Relaxed structures: TiO2

In TiO2, a fraction x of the Ti atoms was replaced by Sn. Every composition used one cell of 12 atoms with 4 of these sites, and the atoms and the lattice relaxed.

Ti3SnO8 (C222), relaxed in BEEF-vdW (VASP):
{"group": "C222", "cell": {"a": 5.453, "b": 10.091, "c": 5.456}, "sites": [["O", "4g", 0, 0.2054, 0], ["O", "4h", 0, 0.2925, 0.5], ["O", "8l", 0.2421, 0.0509, 0.2411], ["Sn", "2c", 0, 0.5, 0.5], ["Ti", "2a", 0, 0, 0], ["Ti", "4k", 0.25, 0.25, 0.243]]}

Ti3SnO8 (C222), relaxed in LDA (Quantum ESPRESSO):
{"group": "C222", "cell": {"a": 5.34, "b": 9.867, "c": 5.344}, "sites": [["O", "4g", 0, 0.2089, 0], ["O", "4h", 0, 0.2949, 0.5], ["O", "8l", 0.2425, 0.4498, 0.2585], ["Sn", "2a", 0, 0, 0], ["Ti", "2c", 0, 0.5, 0.5], ["Ti", "4k", 0.25, 0.25, 0.2565]]}

SnO2 (Fddd), relaxed in BEEF-vdW (VASP):
{"group": "Fddd", "origin": 2, "cell": {"a": 5.752, "b": 5.753, "c": 10.387}, "sites": [["O", "16g", 0.125, 0.125, 0.3277], ["Sn", "8a", 0.125, 0.125, 0.125]]}

SnO2 (started in Fddd), relaxed in LDA (Quantum ESPRESSO):
{"group": "I4_1/amd", "origin": 2, "cell": {"a": 3.977, "c": 10.18}, "sites": [["O", "8e", 0, 0.25, 0.0781], ["Sn", "4a", 0, 0.25, 0.875]]}
